Relaxed structures: Hf2STe3

Sheets with different numbers of (100) layers were taken from layered Hf2STe3, stacked as in the bulk. Indices refer to the conventional cell of the ordered crystal (C2/m). Each sheet stands free in vacuum, and its atoms and in-plane lattice relaxed.

A sheet of Hf2STe3 (C2/m), 1 layer, relaxed in r2SCAN+D3(BJ):
12
Lattice="3.9001 0 0 0 13.4099 0 0 0 16.7336" pbc="T T F"
Te 0 1.289 6.392
Te 1.95 11.152 6.534
Te 1.95 4.757 6.653
S 0 7.997 7.249
Hf 1.95 2.317 8.243
Hf 0 12.479 8.247
Hf 0 5.799 8.49
Hf 1.95 9.047 8.487
S 1.95 0.119 9.484
Te 0 3.359 10.08
Te 0 10.374 10.2
Te 1.95 6.826 10.342

A sheet of Hf2STe3 (C2/m), 1 layer, relaxed in rVV10:
12
Lattice="3.9243 0 0 0 13.5248 0 0 0 16.7336" pbc="T T F"
Te 0 1.299 6.368
Te 1.962 11.255 6.503
Te 1.962 4.784 6.617
S 0 8.066 7.216
Hf 1.962 2.334 8.257
Hf 0 12.587 8.261
Hf 0 5.851 8.477
Hf 1.962 9.123 8.472
S 1.962 0.119 9.518
Te 0 3.402 10.117
Te 0 10.455 10.231
Te 1.962 6.887 10.366

A sheet of Hf2STe3 (C2/m), 2 layers, relaxed in r2SCAN+D3(BJ):
24
Lattice="3.8936 0 0 0 13.4088 0 0 0 23.6595" pbc="T T F"
Te 0 1.315 6.394
Te 1.947 11.198 6.467
Te 1.947 4.723 6.606
S 0 7.985 7.138
Hf 0 12.494 8.214
Hf 1.947 2.323 8.265
Hf 0 5.803 8.418
Hf 1.947 9.052 8.362
S 1.947 0.114 9.483
Te 0 3.393 10.085
Te 0 10.348 10.101
Te 1.947 6.855 10.241
Te 1.947 9.376 13.419
Te 0 5.882 13.559
Te 0 12.837 13.574
S 1.947 2.708 14.176
Hf 0 10.428 15.242
Hf 1.947 7.178 15.298
Hf 1.947 0.499 15.395
Hf 0 3.737 15.445
S 0 8.245 16.522
Te 1.947 11.508 17.054
Te 1.947 5.033 17.192
Te 0 1.507 17.265

A sheet of Hf2STe3 (C2/m), 2 layers, relaxed in rVV10:
24
Lattice="3.9206 0 0 0 13.5313 0 0 0 23.6595" pbc="T T F"
Te 0 1.328 6.415
Te 1.96 11.317 6.456
Te 1.96 4.733 6.598
S 0 8.047 7.112
Hf 1.96 2.333 8.331
Hf 1.96 9.13 8.346
Hf 0 12.607 8.259
Hf 0 5.853 8.424
S 1.96 0.102 9.558
Te 0 10.421 10.141
Te 0 3.438 10.169
Te 1.96 6.92 10.276
Te 1.96 9.459 13.384
Te 0 5.958 13.519
Te 0 12.94 13.49
S 1.96 2.745 14.101
Hf 0 10.526 15.236
Hf 1.96 0.514 15.329
Hf 1.96 7.248 15.314
Hf 0 3.772 15.4
S 0 8.331 16.548
Te 1.96 11.646 17.061
Te 0 1.52 17.245
Te 1.96 5.062 17.203

A sheet of Hf2STe3 (C2/m), 3 layers, relaxed in r2SCAN+D3(BJ):
36
Lattice="3.8922 0 0 0 13.4082 0 0 0 30.5853" pbc="T T F"
Te 0 1.317 6.383
Te 1.946 11.206 6.453
Te 1.946 4.723 6.586
S 0 7.991 7.116
Hf 0 12.496 8.204
Hf 1.946 2.326 8.252
Hf 1.946 9.057 8.342
Hf 0 5.808 8.394
S 1.946 0.118 9.473
Te 0 3.402 10.069
Te 0 10.348 10.086
Te 1.946 6.859 10.217
Te 1.946 9.402 13.417
Te 0 5.927 13.498
Te 0 12.809 13.532
S 1.946 2.696 14.07
Hf 1.946 0.502 15.328
Hf 0 3.742 15.322
Hf 1.946 7.195 15.263
Hf 0 10.434 15.257
S 0 8.24 16.516
Te 1.946 5.009 17.088
Te 1.946 11.536 17.054
Te 0 1.534 17.169
Te 0 4.078 20.369
Te 1.946 0.588 20.5
Te 1.946 7.535 20.516
S 0 10.818 21.112
Hf 0 1.879 22.243
Hf 1.946 5.129 22.191
Hf 0 8.61 22.333
Hf 1.946 11.849 22.381
S 1.946 2.946 23.469
Te 0 6.213 24
Te 0 13.139 24.133
Te 1.946 9.619 24.203

A sheet of Hf2STe3 (C2/m), 3 layers, relaxed in rVV10:
36
Lattice="3.9199 0 0 0 13.533 0 0 0 30.5853" pbc="T T F"
Te 0 1.33 6.413
Te 1.96 11.327 6.456
Te 1.96 4.736 6.587
S 0 8.058 7.103
Hf 1.96 2.339 8.326
Hf 1.96 9.138 8.341
Hf 0 12.613 8.263
Hf 0 5.861 8.409
S 1.96 0.11 9.56
Te 0 10.423 10.141
Te 0 3.449 10.161
Te 1.96 6.925 10.263
Te 1.96 9.488 13.413
Te 0 6.008 13.477
Te 0 12.902 13.48
S 1.96 2.72 14.008
Hf 1.96 0.51 15.293
Hf 0 3.772 15.282
Hf 1.96 7.266 15.304
Hf 0 10.529 15.292
S 0 8.318 16.578
Te 1.96 5.03 17.108
Te 1.96 11.669 17.105
Te 0 1.55 17.172
Te 0 4.113 20.322
Te 1.96 0.615 20.444
Te 1.96 7.59 20.424
S 0 10.928 21.026
Hf 0 1.9 22.245
Hf 1.96 5.177 22.176
Hf 0 8.7 22.259
Hf 1.96 11.959 22.322
S 1.96 2.981 23.482
Te 0 6.302 23.998
Te 0 13.244 24.129
Te 1.96 9.708 24.173
